Nb2Ni4Al3Ge3 (I4/mmm)

This crystal was derived from TaNi2Al3 (P4/mmm) by replacing 50% of the Al by Ge in an ordered pattern, then replacing Ta by Nb.

Method
The geometry is from r2SCAN (500 eV cutoff) under symmetry constraints. Values from the hybrid HSE06 and PBEsol follow a separate relaxation.

Computing times, on virtual CPUs of a shared AMD EPYC server
Method | k-points | One run
r2SCAN | 8×8×8 | 93 s on 1 CPU
PBEsol | 8×8×8 | 52 s on 1 CPU
r2SCAN+rVV10 | 8×8×8 | 1.9 min on 4 CPUs
HSE06 | 8×8×8 | 59 s on 16 CPUs
PBEsol+DMFT (w2dynamics) | 8×8×8 | not given
One run is the wall time to compute the 12-atom cell from scratch, at fixed geometry with those k-points, plus any analysis of its bands, orbitals and charges, which differs between methods. DMFT's k-points and times are for primitive cells, which can have fewer atoms, and one run covers its bands and all the iterations of its loop.

The properties listed below are for a state with no moment on Ni. HSE06 tends to make a metal's bands too wide and its moments too large, so a GGA is often nearer to measurement. The density of states is a broadened average over interpolated bands, and can be 20% or more from the value at the Fermi level itself.

Properties
Formation energy (eV/atom): r2SCAN gives −0.321, HSE06 gives −0.415, PBEsol gives −0.368
Volume per atom (Å³): r2SCAN gives 13.41, HSE06 gives 13.36, PBEsol gives 13.30
Bulk modulus (GPa): PBEsol gives 165
Density of states within 0.4 eV of E_F (states/eV per atom): r2SCAN gives 0.32, HSE06 gives 0.21, PBEsol gives 0.37

It has no band gap in r2SCAN, and the states at the Fermi level are mainly Nb d and Ni d. It has none in HSE06 either. The machine-learned potential SevenNet-l3i5 has no result, as it relaxes the crystal to another structure. Dynamical mean-field theory (PBEsol+DMFT in w2dynamics; U = 3 eV and J = 0.48 eV on Nb d; U = 8.5 eV and J = 0.93 eV on Ni d) describes the paramagnet at 600 K. Such results depend on U and J. The paramagnet is a Fermi liquid. It has a mass enhancement of 1.1 and no large unscreened d moment.

Stability
At 0 K, r2SCAN finds no imaginary vibration at the zone centre.

Structure
The crystal is tetragonal (I4/mmm). Its primitive cell in POSCAR format:
Nb2Ni4Al3Ge3
1.0
-2.8533 2.8533 0
-2.8533 -2.8533 0
2.8533 0 9.8865
Ge Al Ni Nb
3 3 4 2
Direct
0.25 0.75 0.5
0.6012 0.1012 0.2025
0.8988 0.3988 0.7975
0.75 0.25 0.5
0.1043 0.6043 0.2085
0.3957 0.8957 0.7915
0.1772 0.1772 0.3544
0.6772 0.6772 0.3544
0.3228 0.3228 0.6456
0.8228 0.8228 0.6456
0 0 0
0.5 0.5 0